Relaxed structures: Al4PN3

One point defect at a time was put into Al4PN3: P-on-Al antisite; Al interstitial. The perfect cell has 32 atoms. Its lattice was held, and the atoms relaxed.

A neutral P-on-Al antisite in Al4PN3 (P-43m), 32-atom cell, relaxed in PBEsol (VASP):
{"group": "R3m", "cell": {"a": 13.17, "c": 8.065}, "sites": [["Al", "9b", 0.0012, 0.5006, 0.0227], ["Al", "9b", 0.0909, 0.1818, 0.6637], ["Al", "9b", 0.142, 0.071, 0.3248], ["Al", "18c", 0.089, 0.4077, 0.6522], ["N", "9b", 0.0837, 0.1675, 0.4245], ["N", "9b", 0.16, 0.08, 0.0761], ["N", "18c", 0.0003, 0.2506, 0.7467], ["P", "3a", 0, 0, 0.053], ["P", "3a", 0, 0, 0.7812], ["P", "9b", 0.1684, 0.3368, 0.079]]}

A neutral Al interstitial in Al4PN3 (P-43m), 32-atom cell, spin-polarized, relaxed in PBEsol (VASP):
33
Lattice="4.6562 4.6562 4.6562 4.6562 -4.6562 -4.6562 -4.6562 4.6562 -4.6562" pbc="T T T"
Al 0.17 1.976 -7.219
N 1.312 1.215 -5.857
Al 0.43 0.134 -4.665
Al 2.263 2.328 -4.584
Al 0.037 4.79 -4.273
N -0.807 1.275 -3.747
N 1.253 -1.124 -3.473
N 3.49 1.283 -3.527
N -3.485 3.493 -3.531
N 3.422 5.764 -3.484
N 1.229 3.533 -3.449
N -1.154 5.871 -3.39
Al 2.311 0.146 -2.491
Al 0.207 2.219 -2.466
Al 4.871 2.216 -2.453
Al -2.452 4.799 -2.498
Al 2.212 4.802 -2.392
Al 5.769 -0.231 -1.893
N 1.218 1.108 -1.281
P 3.657 -1.169 -1.216
P -1.135 3.49 -1.181
N 1.175 5.939 -1.212
P 3.487 3.487 -1.046
N 5.611 1.275 -0.853
Al 0.157 0.181 0.111
Al 2.14 1.975 0.123
Al 0.137 4.917 0.09
Al 6.893 2.219 0.161
Al 2.25 6.872 0.169
N 1.142 3.415 1.096
Al 2.809 4.426 1.066
Al 4.775 2.328 2.217
P 3.357 3.787 3.311
